Relaxed structures: Al4N2PAs

Films of Al4N2PAs with (11-20) faces were cut to different thicknesses. Each has the bulk's composition, and bare surfaces. Indices refer to the conventional cell of the ordered crystal (P3m1). The in-plane lattice was held at the bulk's, and all atoms relaxed.

The (11-20) surface of Al4N2PAs (P3m1), 3.5 Å film, relaxed in r2SCAN:
16
Lattice="11.5146 0 0 0 6.1044 0 0 0 14.7567" pbc="T T F"
As 5.048 2.937 5.905
P 1.967 5.211 6.082
Al 2.965 3.381 7.004
Al 11.439 4.913 7.101
N 10.579 3.351 7.2
Al 6.119 4.647 7.198
N 7.897 4.827 7.167
Al 8.794 3.29 7.272
Al 8.794 0.237 7.485
N 10.579 0.299 7.556
Al 6.119 1.594 7.558
N 7.897 1.775 7.59
Al 11.439 1.861 7.655
Al 2.965 0.328 7.753
P 1.967 2.159 8.675
As 5.048 5.99 8.851

The (11-20) surface of Al4N2PAs (P3m1), 3.5 Å film, relaxed in PBEsol:
16
Lattice="11.555 0 0 0 6.0858 0 0 0 14.7567" pbc="T T F"
As 5.044 2.907 5.895
P 1.976 5.217 6.051
Al 2.988 3.415 7.044
Al 11.498 4.893 7.105
N 10.62 3.331 7.175
Al 6.131 4.617 7.194
N 7.916 4.807 7.156
Al 8.828 3.271 7.261
Al 8.828 0.228 7.495
N 10.62 0.288 7.582
Al 6.131 1.574 7.562
N 7.916 1.764 7.601
Al 2.988 0.372 7.713
Al 11.498 1.85 7.651
P 1.976 2.174 8.705
As 5.044 5.95 8.862

The (11-20) surface of Al4N2PAs (P3m1), 5.3 Å film, relaxed in r2SCAN:
24
Lattice="11.5146 0 0 0 6.1044 0 0 0 16.5134" pbc="T T F"
As 5.317 2.81 5.935
P 1.868 5.322 6.085
Al 3.024 3.388 6.545
Al 6.292 4.861 6.595
N 10.532 3.133 6.819
N 8.072 4.964 6.8
Al 8.755 3.273 6.922
Al 11.257 4.807 6.881
N 8.066 2.001 8.257
Al 11.085 2.023 8.257
Al 6.134 2.128 8.257
P 2.002 2.163 8.257
Al 2.577 6.032 8.257
As 5.053 6.073 8.257
Al 8.658 6.051 8.257
N 10.619 6.086 8.257
Al 8.755 3.273 9.591
Al 11.257 4.807 9.632
N 10.532 3.133 9.694
N 8.072 4.964 9.713
Al 6.292 4.861 9.918
Al 3.024 3.388 9.968
P 1.868 5.322 10.429
As 5.317 2.81 10.578

The (11-20) surface of Al4N2PAs (P3m1), 5.3 Å film, relaxed in PBEsol:
24
Lattice="11.555 0 0 0 6.0858 0 0 0 16.5134" pbc="T T F"
As 5.344 2.776 5.928
P 1.875 5.329 6.07
Al 3.061 3.408 6.568
Al 6.309 4.838 6.607
N 10.568 3.107 6.807
N 8.1 4.956 6.792
Al 8.783 3.261 6.924
Al 11.308 4.78 6.885
N 8.096 1.977 8.257
Al 11.114 2.004 8.257
Al 6.155 2.136 8.257
P 2.002 2.177 8.257
Al 2.553 6.01 8.257
Al 8.687 6.036 8.257
As 5.042 6.056 8.257
N 10.662 6.068 8.257
Al 8.783 3.261 9.589
Al 11.308 4.78 9.628
N 10.568 3.107 9.707
N 8.1 4.956 9.722
Al 3.061 3.408 9.946
Al 6.309 4.838 9.906
P 1.875 5.329 10.443
As 5.344 2.776 10.585

The (11-20) surface of Al4N2PAs (P3m1), 7.0 Å film, relaxed in r2SCAN:
32
Lattice="11.5146 0 0 0 6.1044 0 0 0 18.2701" pbc="T T F"
As 5.297 2.819 5.776
P 1.868 5.274 5.981
Al 3.029 3.376 6.55
Al 6.269 4.796 6.617
N 10.565 3.227 7.033
N 8.022 4.921 6.954
Al 8.799 3.302 7.128
Al 11.347 4.86 7.055
Al 6.187 2.077 8.019
Al 2.717 6.075 8.017
P 1.966 2.122 8.211
As 5.133 6.066 8.233
Al 8.648 6.096 8.241
N 10.585 0.02 8.27
N 8.095 1.976 8.27
Al 11.093 2.001 8.289
As 5.133 3.014 10.037
Al 8.648 3.044 10.029
N 10.585 3.072 10.001
N 8.095 5.028 10
Al 11.093 5.053 9.981
P 1.966 5.175 10.059
Al 2.717 3.023 10.253
Al 6.187 5.13 10.251
Al 8.799 0.25 11.143
N 10.565 0.175 11.237
Al 11.347 1.807 11.215
N 8.022 1.868 11.316
Al 3.029 0.324 11.72
Al 6.269 1.744 11.653
P 1.868 2.222 12.289
As 5.297 5.871 12.494

The (11-20) surface of Al4N2PAs (P3m1), 7.0 Å film, relaxed in PBEsol:
32
Lattice="11.555 0 0 0 6.0858 0 0 0 18.2701" pbc="T T F"
As 5.318 2.787 5.763
P 1.887 5.27 5.964
Al 3.067 3.388 6.588
Al 6.275 4.773 6.631
N 8.039 4.912 6.949
N 10.605 3.208 7.02
Al 8.832 3.298 7.127
Al 11.415 4.834 7.069
Al 6.217 2.078 8.011
Al 2.715 6.062 8.012
P 1.956 2.129 8.22
N 10.621 0.014 8.272
N 8.13 1.965 8.276
Al 11.117 1.986 8.297
As 5.137 6.052 8.253
Al 8.673 6.074 8.251
As 5.137 3.009 10.017
Al 8.673 3.031 10.019
N 10.621 3.057 9.998
N 8.13 5.007 9.994
Al 11.117 5.028 9.973
P 1.956 5.172 10.05
Al 2.715 3.02 10.258
Al 6.217 5.121 10.259
Al 8.832 0.255 11.143
Al 11.415 1.791 11.201
N 10.605 0.165 11.25
N 8.039 1.869 11.321
Al 6.275 1.73 11.639
Al 3.067 0.345 11.682
P 1.887 2.227 12.306
As 5.318 5.83 12.507

The (11-20) surface of Al4N2PAs (P3m1), 8.8 Å film, relaxed in r2SCAN:
40
Lattice="11.5146 0 0 0 6.1044 0 0 0 20.0268" pbc="T T F"
As 5.349 2.827 5.721
P 1.83 5.28 5.965
Al 3.048 3.39 6.454
Al 6.326 4.807 6.543
N 8.051 4.937 7.011
N 10.579 3.231 7.116
Al 11.366 4.859 7.142
Al 8.82 3.317 7.196
Al 6.185 2.073 7.988
Al 2.685 6.055 8.01
P 1.984 2.112 8.083
As 5.11 6.071 8.085
N 8.084 1.974 8.345
Al 8.661 6.097 8.348
N 10.591 0.032 8.394
Al 11.109 2.018 8.405
Al 8.602 2.935 10.013
Al 2.849 3.048 10.013
As 5.275 3.005 10.013
N 10.515 2.964 10.013
P 1.854 5.127 10.013
Al 6.265 5.147 10.013
N 8.175 5.133 10.013
Al 10.952 5.057 10.013
N 10.591 0.032 11.633
Al 11.109 2.018 11.622
N 8.084 1.974 11.682
Al 8.661 6.097 11.679
P 1.984 2.112 11.944
As 5.11 6.071 11.942
Al 6.185 2.073 12.039
Al 2.685 6.055 12.017
Al 8.82 3.317 12.831
N 10.579 3.231 12.911
Al 11.366 4.859 12.885
N 8.051 4.937 13.016
Al 6.326 4.807 13.483
Al 3.048 3.39 13.572
P 1.83 5.28 14.062
As 5.349 2.827 14.306

The (11-20) surface of Al4N2PAs (P3m1), 8.8 Å film, relaxed in PBEsol:
40
Lattice="11.555 0 0 0 6.0858 0 0 0 20.0268" pbc="T T F"
As 5.371 2.788 5.706
P 1.854 5.284 5.959
Al 3.091 3.406 6.489
Al 6.331 4.779 6.552
N 8.066 4.929 7.007
N 10.623 3.218 7.11
Al 8.856 3.314 7.202
Al 11.444 4.837 7.167
Al 6.211 2.069 7.977
Al 2.68 6.039 8.024
P 1.982 2.122 8.086
As 5.113 6.046 8.102
N 8.114 1.96 8.345
Al 8.692 6.085 8.341
N 10.627 0.036 8.393
Al 11.14 2.004 8.412
Al 8.617 2.939 10.013
Al 2.863 3.05 10.013
As 5.298 2.985 10.013
N 10.54 2.958 10.013
Al 10.946 5.021 10.013
P 1.82 5.112 10.013
Al 6.308 5.127 10.013
N 8.23 5.097 10.013
N 10.627 0.036 11.634
Al 11.14 2.004 11.615
N 8.114 1.96 11.682
Al 8.692 6.085 11.686
P 1.982 2.122 11.941
As 5.113 6.046 11.925
Al 2.68 6.039 12.003
Al 6.211 2.069 12.05
Al 8.856 3.314 12.825
N 10.623 3.218 12.917
Al 11.444 4.837 12.86
N 8.066 4.929 13.02
Al 3.091 3.406 13.538
Al 6.331 4.779 13.475
P 1.854 5.284 14.068
As 5.371 2.788 14.321
